Relaxed structures: Hf2ZrCo3

In Hf2ZrCo3, every Hf atom was replaced by Sc, Ti or V. Each began in the structure of Hf2ZrCo3, and the atoms and the lattice relaxed within its symmetry.

Hf2ZrCo3 (P4/mmm), spin-polarized, relaxed in LDA (our DFT code) (doubtful):
{"group": "P4/mmm", "cell": {"a": 3.069, "c": 9.366}, "sites": [["Co", "1d", 0.5, 0.5, 0.5], ["Co", "2h", 0.5, 0.5, 0.1753], ["Hf", "2g", 0, 0, 0.3344], ["Zr", "1a", 0, 0, 0]]}

Sc2ZrCo3 (P4/mmm), spin-polarized, relaxed in LDA (our DFT code) (doubtful):
{"group": "P4/mmm", "cell": {"a": 3.07, "c": 9.167}, "sites": [["Co", "1d", 0.5, 0.5, 0.5], ["Co", "2h", 0.5, 0.5, 0.1626], ["Sc", "2g", 0, 0, 0.337], ["Zr", "1a", 0, 0, 0]]}

Ti2ZrCo3 (P4/mmm), relaxed in LDA (our DFT code):
{"group": "P4/mmm", "cell": {"a": 2.888, "c": 9.412}, "sites": [["Co", "1d", 0.5, 0.5, 0.5], ["Co", "2h", 0.5, 0.5, 0.2052], ["Ti", "2g", 0, 0, 0.3416], ["Zr", "1a", 0, 0, 0]]}

Ti2ZrCo3 (P4/mmm), relaxed in r2SCAN (our DFT code):
{"group": "P4/mmm", "cell": {"a": 2.933, "c": 9.6}, "sites": [["Co", "1d", 0.5, 0.5, 0.5], ["Co", "2h", 0.5, 0.5, 0.2056], ["Ti", "2g", 0, 0, 0.342], ["Zr", "1a", 0, 0, 0]]}

V2ZrCo3 (P4/mmm), spin-polarized, relaxed in LDA (our DFT code):
{"group": "P4/mmm", "cell": {"a": 2.839, "c": 9.239}, "sites": [["Co", "1d", 0.5, 0.5, 0.5], ["Co", "2h", 0.5, 0.5, 0.2146], ["V", "2g", 0, 0, 0.3444], ["Zr", "1a", 0, 0, 0]]}

V2ZrCo3 (P4/mmm), spin-polarized, relaxed in r2SCAN (our DFT code) (doubtful):
{"group": "P4/mmm", "cell": {"a": 2.979, "c": 9.067}, "sites": [["Co", "1d", 0.5, 0.5, 0.5], ["Co", "2h", 0.5, 0.5, 0.1963], ["V", "2g", 0, 0, 0.3453], ["Zr", "1a", 0, 0, 0]]}

Ti2ZrCo3 (P4/mmm), held on the lattice of Hf2ZrCo3, spin-polarized, relaxed in PBEsol (VASP):
{"group": "P4/mmm", "cell": {"a": 3.111, "c": 9.393}, "sites": [["Co", "1d", 0.5, 0.5, 0.5], ["Co", "2h", 0.5, 0.5, 0.1982], ["Ti", "2g", 0, 0, 0.3407], ["Zr", "1a", 0, 0, 0]]}

Ti2ZrCo3 (P4/mmm), held on the lattice of Hf2ZrCo3, spin-polarized, relaxed in LDA (our DFT code) (doubtful):
{"group": "P4/mmm", "cell": {"a": 3.069, "c": 9.366}, "sites": [["Co", "1d", 0.5, 0.5, 0.5], ["Co", "2h", 0.5, 0.5, 0.2061], ["Ti", "2g", 0, 0, 0.3408], ["Zr", "1a", 0, 0, 0]]}

Ti2ZrCo3 (P4/mmm), held on the lattice of Hf2ZrCo3, spin-polarized, relaxed in r2SCAN (our DFT code) (doubtful):
{"group": "P4/mmm", "cell": {"a": 3.181, "c": 9.558}, "sites": [["Co", "1d", 0.5, 0.5, 0.5], ["Co", "2h", 0.5, 0.5, 0.1858], ["Ti", "2g", 0, 0, 0.34], ["Zr", "1a", 0, 0, 0]]}
